Computed properties of NbSeSH (R3m)

NbSeSH was modelled from TaS2H (R3m) by replacing Ta by Nb, then making a 1 + 1 superlattice of S and Se (0001) planes (on the ordered crystal's own axes).

Structure relaxed by r2SCAN+D3(BJ) in our DFT code. Relaxed separately: the hybrid HSE06+D3(BJ) (our DFT code) and rVV10 (our DFT code).

Computing times, on virtual CPUs of a shared AMD EPYC server
Method | k-points | One run
r2SCAN+D3(BJ) (our DFT code) | 10×10×10 | 47 s on 1 CPU
r2SCAN+D3(BJ) (VASP) | 10×10×10 | not given
rVV10 (our DFT code) | 10×10×10 | 30 s on 1 CPU
SCAN+rVV10 (VASP) | 10×10×10 | not given
mBJ (VASP) | 10×10×10 | not given
DD-r2SCANH (VASP) | 6×6×6 | not given
HSE06+D3(BJ) (our DFT code) | 5×5×5 | 30 s on 1 CPU
RPA@r2SCAN (VASP) | n/a | not given
PBEsol+DMFT (w2dynamics) | 14×14×14 | not given
One run is the wall time to compute the 4-atom cell from scratch, at fixed geometry with those k-points, plus any analysis of its bands, orbitals and charges, which differs between methods. One run of DD-r2SCANH (VASP) leaves out the run for its permittivity. Semilocal runs correct the energies, forces and stresses of HSE06+D3(BJ) (our DFT code) for a coarse k-mesh, and a single run's time leaves them out. The RPA's time for a cell covers about twenty starts of its program, on the primitive cell and several k-meshes, which count as one run. DMFT's k-points and times are for primitive cells, which can have fewer atoms, and one run covers its bands and all the iterations of its loop.

The formation energy's elemental references include the S8 molecule. HSE06+D3(BJ) (our DFT code): In tests on layered crystals, this functional made a layer's own lattice about 1% too small, and put the layers about 3% too close. The HSE06+D3(BJ) k-mesh is coarse, which can put its gap about 0.05 eV off.

The crystal is trigonal (R3m). Its primitive cell in JSON:
{"lattice_angstrom": [[3.3707, 0.0, 0.0], [-1.6853, 2.9191, 0.0], [-1.6853, 0.973, 6.4205]], "species": ["H", "Se", "S", "Nb"], "fractional": [[0.3328, 0.6672, 0.9983], [0.5775, 0.4225, 0.7324], [0.753, 0.247, 0.259], [0.0035, 0.9965, 0.0104]]}

Property | r2SCAN+D3(BJ) | HSE06+D3(BJ) | rVV10
Band gap (eV) | 1.65 | 1.87 | 1.36
Formation energy (eV/atom) | −0.969 | −0.991 | −0.830
Volume per atom (Å³) | 15.79 | 14.69 | 16.35
Bulk modulus (GPa) | 58 | 72 | 56
Harmonic-mean electron mass (m_e) | 0.692 | 0.586 | 0.727
Harmonic-mean hole mass (m_e) | 0.88 | 1.02 | 1.05

In r2SCAN+D3(BJ) the gap is indirect; the valence edge is mainly Se p and S p; the conduction edge is mainly Nb d. Dynamical mean-field theory (PBEsol+DMFT in w2dynamics; U = 3 eV and J = 0.48 eV on Nb d; a static U of 3 eV on S p and 3 eV on Se p) describes the paramagnet at 600 K. Such results depend on U and J, and a gap is typically 0.6 eV off. The paramagnet is an insulator, whose states are 17% Nb d just below the gap and 67% just above. It has a gap of about 1.5 eV and no large unscreened d moment.

At 0 K, rVV10 finds no imaginary vibration at the zone centre. The RPA's numerical error is about 5 meV per atom in a crystal with a clear gap and 15 in one without, or at times three times that, so it doesn't resolve smaller differences. In RPA@r2SCAN (VASP), at the r2SCAN+D3(BJ) geometry, this crystal's formation energy from the elements is −0.905 eV/atom.